Relaxed structures: Na3InP2

In Na3InP2, one In atom in 8 (site 1 of 2) was replaced by Ge or Sn. All runs used one cell of 48 atoms, in which the atoms and the lattice relaxed.

Na3InP2 (P21/c), relaxed in r2SCAN:
{"group": "P2_1/c", "cell": {"a": 9.42, "b": 7.328, "c": 15.273, "beta": 92.56}, "sites": [["In", "4e", 0.1262, 0.6412, 0.0417], ["In", "4e", 0.364, 0.6536, 0.2904], ["Na", "4e", 0.0653, 0.5232, 0.3942], ["Na", "4e", 0.1249, 0.1528, 0.7039], ["Na", "4e", 0.1876, 0.0323, 0.3501], ["Na", "4e", 0.3209, 0.5057, 0.6372], ["Na", "4e", 0.3827, 0.1534, 0.9543], ["Na", "4e", 0.4402, 0.01, 0.6048], ["P", "4e", 0.1258, 0.7396, 0.2069], ["P", "4e", 0.1259, 0.2179, 0.523], ["P", "4e", 0.3474, 0.7369, 0.4588], ["P", "4e", 0.4072, 0.2068, 0.774]]}

Na3InP2 (P21/c), relaxed in PBEsol:
{"group": "P2_1/c", "cell": {"a": 9.408, "b": 7.298, "c": 15.217, "beta": 92.66}, "sites": [["In", "4e", 0.126, 0.6412, 0.0418], ["In", "4e", 0.3633, 0.6537, 0.2906], ["Na", "4e", 0.0653, 0.5235, 0.3943], ["Na", "4e", 0.1252, 0.1537, 0.7037], ["Na", "4e", 0.1878, 0.0322, 0.3501], ["Na", "4e", 0.3207, 0.5063, 0.6375], ["Na", "4e", 0.3832, 0.154, 0.9542], ["Na", "4e", 0.4404, 0.0105, 0.6047], ["P", "4e", 0.1252, 0.7394, 0.207], ["P", "4e", 0.1263, 0.218, 0.5225], ["P", "4e", 0.3467, 0.7366, 0.4591], ["P", "4e", 0.4079, 0.2064, 0.7735]]}

Ge substituting for In (site 1 of 2) in Na3InP2 (P21/c), 1 in 8, relaxed in r2SCAN:
48
Lattice="-0.0079 -7.3297 0.0127 -9.3876 -0.0101 0.0191 0.735 0.0273 -15.2641" pbc="T T T"
P -7.476 -2.05 -14.882
Na -2.891 -6.186 -14.555
In -7.497 -4.683 -14.602
P -2.546 -1.721 -14.625
Na -4.594 -3.561 -13.642
Na 0.05 -0.132 -13.644
Na -5.746 -7.266 -13.13
Na -1.117 -3.889 -12.968
P -7.629 -5.395 -12.077
Na -7.617 -2.524 -12.123
In -2.814 -1.092 -12.062
P -3.236 -5.786 -11.794
P -5.019 -2.107 -11.063
In -5.438 -4.762 -10.786
P -0.634 -1.729 -10.764
Na -0.656 -6.174 -10.697
Na -7.192 -0.195 -9.894
Na -2.57 -3.556 -9.745
Na -3.785 -7.257 -9.239
Na -8.311 -3.836 -9.199
Na -5.407 -2.545 -8.314
In -0.8 -1.021 -8.258
P -5.854 -5.415 -8.191
P -0.675 -5.731 -7.886
P -7.837 -1.478 -7.238
Ge -7.902 -6.333 -6.954
P -2.927 -1.919 -7.005
Na -3.257 -4.812 -6.947
Na -0.316 -3.457 -5.999
Na -5.035 -0.079 -6.046
Na -6.111 -3.741 -5.538
Na -1.511 -7.098 -5.313
P -8.016 -5.611 -4.56
Na -8.004 -1.122 -4.485
In -3.212 -2.544 -4.432
P -3.635 -5.185 -4.185
P -5.405 -1.527 -3.441
In -5.837 -6.215 -3.205
P -1.021 -1.919 -3.157
Na -1.021 -4.796 -3.12
Na -7.519 -3.43 -2.257
Na -2.911 -0.046 -2.097
Na -8.699 -7.185 -1.554
Na -4.049 -3.757 -1.591
Na -5.752 -1.129 -0.687
P -6.104 -5.601 -0.633
In -1.149 -2.635 -0.631
P -1.167 -5.267 -0.359

Ge substituting for In (site 1 of 2) in Na3InP2 (P21/c), 1 in 8, relaxed in PBEsol:
48
Lattice="-0.0053 -7.3057 0.0124 -9.3776 -0.0067 0.0205 0.7366 0.0265 -15.2009" pbc="T T T"
P -7.459 -2.042 -14.828
P -2.536 -1.715 -14.567
Na -2.893 -6.164 -14.486
In -7.49 -4.667 -14.54
Na -4.59 -3.545 -13.586
Na 0.048 -0.139 -13.586
Na -5.745 -7.239 -13.071
Na -1.123 -3.877 -12.914
Na -7.611 -2.512 -12.078
P -7.635 -5.375 -12.025
In -2.809 -1.092 -12.012
P -3.251 -5.772 -11.724
P -5.013 -2.109 -11.021
In -5.453 -4.749 -10.737
P -0.63 -1.719 -10.722
Na -0.665 -6.146 -10.647
Na -7.188 -0.199 -9.864
Na -2.567 -3.536 -9.709
Na -3.788 -7.237 -9.195
Na -8.311 -3.81 -9.165
Na -5.4 -2.535 -8.276
In -0.794 -1.013 -8.225
P -5.866 -5.401 -8.135
P -0.662 -5.705 -7.843
P -7.819 -1.464 -7.218
P -2.914 -1.914 -6.983
Ge -7.881 -6.311 -6.93
Na -3.248 -4.799 -6.917
Na -0.308 -3.436 -5.977
Na -5.004 -0.081 -6.012
Na -6.09 -3.718 -5.502
Na -1.501 -7.074 -5.291
P -7.997 -5.588 -4.562
Na -7.984 -1.121 -4.467
In -3.191 -2.533 -4.417
P -3.626 -5.162 -4.159
P -5.384 -1.517 -3.435
In -5.829 -6.189 -3.194
Na -1.008 -4.785 -3.107
P -1.006 -1.914 -3.146
Na -7.499 -3.415 -2.245
Na -2.9 -0.049 -2.092
Na -4.041 -3.75 -1.582
Na -8.686 -7.157 -1.541
Na -5.739 -1.127 -0.687
P -6.104 -5.584 -0.629
In -1.144 -2.627 -0.629
P -1.172 -5.251 -0.349

Sn substituting for In (site 1 of 2) in Na3InP2 (P21/c), 1 in 8, relaxed in r2SCAN:
48
Lattice="-0.0064 -7.3426 0.0025 -9.4383 -0.0082 0.0242 0.7469 0.0059 -15.3276" pbc="T T T"
P -7.518 -2.07 -14.952
In -7.527 -4.705 -14.657
P -2.548 -1.739 -14.699
Na -2.885 -6.215 -14.63
Na -4.589 -3.585 -13.72
Na 0.062 -0.15 -13.718
Na -5.752 -7.281 -13.205
Na -1.12 -3.91 -13.034
Na -7.645 -2.541 -12.188
P -7.643 -5.418 -12.13
In -2.818 -1.109 -12.13
P -3.224 -5.813 -11.88
P -5.025 -2.12 -11.137
In -5.425 -4.772 -10.886
Na -0.639 -6.224 -10.784
P -0.641 -1.759 -10.821
Na -7.166 -0.229 -9.973
Na -2.567 -3.617 -9.796
Na -3.722 -7.263 -9.3
Na -8.368 -3.868 -9.29
Na -5.417 -2.55 -8.367
P -5.766 -5.425 -8.312
In -0.813 -1.065 -8.305
P -0.805 -5.755 -7.989
P -7.915 -1.622 -7.278
Sn -7.919 -6.323 -6.97
Na -3.295 -4.79 -6.961
P -2.942 -1.928 -7.016
Na -0.366 -3.487 -6.013
Na -4.966 -0.072 -6.033
Na -6.161 -3.736 -5.512
Na -1.553 -7.12 -5.339
Na -8.056 -1.144 -4.488
P -8.085 -5.595 -4.408
In -3.238 -2.55 -4.437
P -3.678 -5.195 -4.196
P -5.441 -1.526 -3.45
In -5.863 -6.229 -3.171
P -1.049 -1.919 -3.167
Na -1.072 -4.794 -3.102
Na -7.574 -3.444 -2.242
Na -2.931 -0.058 -2.091
Na -8.757 -7.172 -1.579
Na -4.086 -3.749 -1.593
Na -5.793 -1.129 -0.681
P -6.126 -5.605 -0.605
In -1.158 -2.637 -0.634
P -1.165 -5.269 -0.347

Sn substituting for In (site 1 of 2) in Na3InP2 (P21/c), 1 in 8, relaxed in PBEsol:
48
Lattice="-0.0045 -7.3189 0.0033 -9.4295 -0.0057 0.0246 0.7471 0.0073 -15.2566" pbc="T T T"
P -7.504 -2.06 -14.891
Na -2.889 -6.19 -14.553
In -7.523 -4.687 -14.587
P -2.54 -1.73 -14.636
Na -4.588 -3.565 -13.657
Na 0.059 -0.155 -13.654
Na -5.755 -7.252 -13.138
Na -1.127 -3.895 -12.973
P -7.65 -5.397 -12.069
Na -7.64 -2.526 -12.136
In -2.814 -1.106 -12.076
P -3.24 -5.796 -11.801
P -5.021 -2.118 -11.089
In -5.442 -4.756 -10.83
P -0.639 -1.748 -10.776
Na -0.649 -6.196 -10.73
Na -7.167 -0.23 -9.931
Na -2.568 -3.591 -9.756
Na -3.731 -7.244 -9.251
Na -8.37 -3.847 -9.253
P -5.778 -5.408 -8.252
Na -5.413 -2.537 -8.325
In -0.808 -1.056 -8.27
P -0.793 -5.728 -7.942
P -7.902 -1.612 -7.255
P -2.932 -1.921 -6.992
Sn -7.906 -6.305 -6.938
Na -3.288 -4.777 -6.926
Na -0.359 -3.467 -5.988
Na -4.945 -0.074 -6
Na -6.139 -3.719 -5.479
Na -1.544 -7.095 -5.316
Na -8.037 -1.146 -4.469
P -8.065 -5.572 -4.404
In -3.219 -2.539 -4.42
P -3.668 -5.172 -4.166
P -5.42 -1.517 -3.444
In -5.852 -6.207 -3.157
P -1.034 -1.915 -3.155
Na -1.06 -4.784 -3.088
Na -7.555 -3.43 -2.231
Na -2.919 -0.061 -2.084
Na -8.742 -7.145 -1.566
Na -4.079 -3.742 -1.583
Na -5.78 -1.127 -0.681
P -6.129 -5.589 -0.6
In -1.151 -2.629 -0.633
P -1.169 -5.252 -0.336
